Relaxed structures: La2Ni4AlP3

One point defect at a time was put into La2Ni4AlP3: P vacancy (4-fold site); Al-on-P antisite (4-fold site); La vacancy. The perfect cell has 30 atoms. Its lattice was held, and the atoms relaxed.

La2Ni4AlP3 (P-4m2), relaxed in r2SCAN:
{"group": "P-4m2", "cell": {"a": 4.024, "c": 9.65}, "sites": [["Al", "1c", 0.5, 0.5, 0.5], ["La", "2g", 0, 0.5, 0.7583], ["Ni", "1a", 0, 0, 0], ["Ni", "1b", 0.5, 0.5, 0], ["Ni", "2g", 0, 0.5, 0.3708], ["P", "1d", 0, 0, 0.5], ["P", "2g", 0, 0.5, 0.1254]]}

La2Ni4AlP3 (P-4m2), relaxed in PBEsol:
{"group": "P-4m2", "cell": {"a": 3.989, "c": 9.559}, "sites": [["Al", "1c", 0.5, 0.5, 0.5], ["La", "2g", 0, 0.5, 0.7588], ["Ni", "1a", 0, 0, 0], ["Ni", "1b", 0.5, 0.5, 0], ["Ni", "2g", 0, 0.5, 0.3695], ["P", "1d", 0, 0, 0.5], ["P", "2g", 0, 0.5, 0.1261]]}

A neutral P vacancy (4-fold site) in La2Ni4AlP3 (P-4m2), 30-atom cell, relaxed in r2SCAN:
{"group": "C222", "cell": {"a": 5.691, "b": 17.072, "c": 9.65}, "sites": [["Al", "2c", 0, 0.5, 0.5], ["Al", "4h", 0, 0.1652, 0.5], ["La", "4k", 0.25, 0.25, 0.7622], ["La", "8l", 0.2452, 0.0828, 0.2433], ["Ni", "2a", 0, 0, 0], ["Ni", "2b", 0, 0.5, 0], ["Ni", "4g", 0, 0.1635, 0], ["Ni", "4g", 0, 0.3364, 0], ["Ni", "4k", 0.25, 0.25, 0.367], ["Ni", "8l", 0.2248, 0.408, 0.6375], ["P", "4h", 0, 0.3273, 0.5], ["P", "4k", 0.25, 0.25, 0.1236], ["P", "8l", 0.2481, 0.418, 0.874]]}

A neutral P vacancy (4-fold site) in La2Ni4AlP3 (P-4m2), 30-atom cell, relaxed in PBEsol:
{"group": "C222", "cell": {"a": 5.642, "b": 16.925, "c": 9.559}, "sites": [["Al", "2c", 0, 0.5, 0.5], ["Al", "4h", 0, 0.1638, 0.5], ["La", "4k", 0.25, 0.25, 0.7605], ["La", "8l", 0.2457, 0.0826, 0.242], ["Ni", "2a", 0, 0, 0], ["Ni", "2b", 0, 0.5, 0], ["Ni", "4g", 0, 0.165, 0], ["Ni", "4g", 0, 0.335, 0], ["Ni", "4k", 0.25, 0.25, 0.3671], ["Ni", "8l", 0.2257, 0.4088, 0.6388], ["P", "4h", 0, 0.3282, 0.5], ["P", "4k", 0.25, 0.25, 0.1253], ["P", "8l", 0.2485, 0.4176, 0.8744]]}

A neutral Al-on-P antisite (4-fold site) in La2Ni4AlP3 (P-4m2), 30-atom cell, relaxed in r2SCAN:
{"group": "C222", "cell": {"a": 5.691, "b": 17.072, "c": 9.65}, "sites": [["Al", "2c", 0, 0.5, 0.5], ["Al", "2d", 0, 0, 0.5], ["Al", "4h", 0, 0.1633, 0.5], ["La", "4k", 0.25, 0.25, 0.7573], ["La", "8l", 0.2486, 0.416, 0.2387], ["Ni", "2a", 0, 0, 0], ["Ni", "2b", 0, 0.5, 0], ["Ni", "4g", 0, 0.1675, 0], ["Ni", "4g", 0, 0.3319, 0], ["Ni", "4k", 0.25, 0.25, 0.3716], ["Ni", "8l", 0.2377, 0.413, 0.6368], ["P", "4h", 0, 0.3317, 0.5], ["P", "4k", 0.25, 0.25, 0.1269], ["P", "8l", 0.2494, 0.0835, 0.8757]]}

A neutral Al-on-P antisite (4-fold site) in La2Ni4AlP3 (P-4m2), 30-atom cell, relaxed in PBEsol:
{"group": "C222", "cell": {"a": 5.642, "b": 16.925, "c": 9.559}, "sites": [["Al", "2c", 0, 0.5, 0.5], ["Al", "2d", 0, 0, 0.5], ["Al", "4h", 0, 0.1641, 0.5], ["La", "4k", 0.25, 0.25, 0.7588], ["La", "8l", 0.2484, 0.4159, 0.2384], ["Ni", "2a", 0, 0, 0], ["Ni", "2b", 0, 0.5, 0], ["Ni", "4g", 0, 0.1672, 0], ["Ni", "4g", 0, 0.3324, 0], ["Ni", "4k", 0.25, 0.25, 0.3695], ["Ni", "8l", 0.237, 0.4125, 0.6372], ["P", "4h", 0, 0.3313, 0.5], ["P", "4k", 0.25, 0.25, 0.1271], ["P", "8l", 0.2491, 0.0833, 0.8749]]}

A neutral La vacancy in La2Ni4AlP3 (P-4m2), 30-atom cell, relaxed in r2SCAN:
29
Lattice="4.024 4.024 0 -8.048 4.024 0 0 0 9.6496" pbc="T T T"
Ni -4.024 4.024 0.008
Ni -2.012 6.036 0.003
Ni -0.027 0.061 0.055
Ni -1.974 1.995 0.053
Ni 1.974 2.029 0.053
Ni 0.027 3.963 0.055
P -6.042 4.023 1.217
P -2.006 4.025 1.217
P 2.012 4.024 1.224
La 0.022 5.999 2.352
La -4.046 6.073 2.352
Ni 2.012 4.024 3.549
Ni -6.039 4.018 3.552
Ni -2.009 4.03 3.552
Al -1.83 2.023 4.74
Al 1.83 2.001 4.74
P 0.005 0.044 4.794
P -4.024 4.024 4.807
P -0.005 3.98 4.794
Al -2.012 6.036 4.819
Ni -3.972 1.998 6.002
Ni -4.076 6.05 6.002
Ni 0 2.012 6.197
La -6.028 4.016 7.303
La -2.02 4.032 7.303
La 2.012 4.024 7.284
P 0 2.012 8.478
P 0.02 6.02 8.48
P -4.044 6.052 8.48

A neutral La vacancy in La2Ni4AlP3 (P-4m2), 30-atom cell, relaxed in PBEsol:
29
Lattice="3.9892 3.9892 0 -7.9785 3.9892 0 0 0 9.5589" pbc="T T T"
Ni -0.023 0.038 0.043
Ni -1.972 1.979 0.044
Ni 1.972 2.01 0.044
Ni -3.989 3.989 0.007
Ni 0.023 3.951 0.043
Ni -1.995 5.984 0
P -5.994 3.992 1.21
P -1.985 3.987 1.21
P 1.995 3.989 1.219
La -4.005 6.014 2.326
La 0.016 5.954 2.326
Ni -5.986 3.979 3.512
Ni -1.992 4 3.512
Ni 1.995 3.989 3.501
Al -1.846 2.002 4.703
Al 1.846 1.987 4.703
P -0.001 0.028 4.75
P -3.989 3.989 4.766
P 0.001 3.961 4.75
Al -1.995 5.984 4.784
Ni -3.944 1.986 5.983
Ni -4.035 5.992 5.983
Ni 0 1.995 6.13
La -5.98 3.987 7.238
La -1.999 3.992 7.238
La 1.995 3.989 7.219
P 0 1.995 8.395
P -4.005 5.995 8.38
P 0.016 5.972 8.38
